Computed properties of Na2YAgI5Br (P1)

This crystal was modelled from Na2YAgI6 (R3) by replacing 16.7% of the I by Br in an ordered pattern.

How was it computed?
We optimised the atoms and lattice with plane-wave PBEsol in our DFT code. For comparison we relaxed it with the hybrid HSE06 (our DFT code) and the machine-learned potential MACE-MPA-0.

Computing times, on virtual CPUs of a shared AMD EPYC server
Method | k-points | One run
PBEsol (our DFT code) | 4×4×4 | 1.7 min on 1 CPU
r2SCAN (our DFT code) | 4×4×4 | 88 s on 1 CPU
r2SCANh (VASP) | 2×2×2 | not given
HSE06 (our DFT code) | 2×2×2 | 77 s on 1 CPU
MACE-MPA-0 | n/a | under 1 s on 1 CPU
One run is the wall time to compute the 10-atom cell from scratch, at fixed geometry with those k-points, plus any analysis of its bands, orbitals and charges, which differs between methods. Semilocal runs correct the energies, forces and stresses of HSE06 (our DFT code) for a coarse k-mesh, and a single run's time leaves them out.

Spin-orbit coupling is left out of the properties listed below, though the crystal holds I. The formation energy's elemental references include the Br2 molecule and the I2 molecule. The HSE06 k-mesh is coarse, which can put its gap about 0.05 eV off.

What does the calculation predict?
Band gap (eV): PBEsol gives 2.93, HSE06 gives 4.14
Formation energy (eV/atom): PBEsol gives −1.324, HSE06 gives −1.424, MACE-MPA-0 gives −1.332
Volume per atom (Å³): PBEsol gives 36.56, HSE06 gives 38.98, MACE-MPA-0 gives 39.93
Bulk modulus (GPa): PBEsol gives 12, HSE06 gives 11, MACE-MPA-0 gives 9
Mean electronic permittivity: PBEsol gives 3.99

In PBEsol the gap is indirect; the valence edge is mainly I p; the conduction edge is mainly Y d.

What is known of its stability?
At 0 K, PBEsol finds a vibration that is very soft or unstable, though HSE06 finds no imaginary vibration at the zone centre.

Where are the atoms?
The crystal is triclinic (P1). Its primitive cell in extended XYZ format, in Å:
10
Lattice="3.7082 2.3445 7.1289 -3.9706 2.3506 7.2664 -0.1256 -4.3078 7.0788" pbc="T T T"
Na 3.523 -1.828 14.161
Na -0.13 0.199 11.219
Y -0.09 0.013 4.197
Ag -0.322 0.317 16.75
Br 2.37 0.368 12.688
I -1.381 -2.115 12.887
I -1.573 2.283 13.05
I -2.798 0.395 9.459
I 1.266 2.354 9.325
I 0.931 -2.165 9.34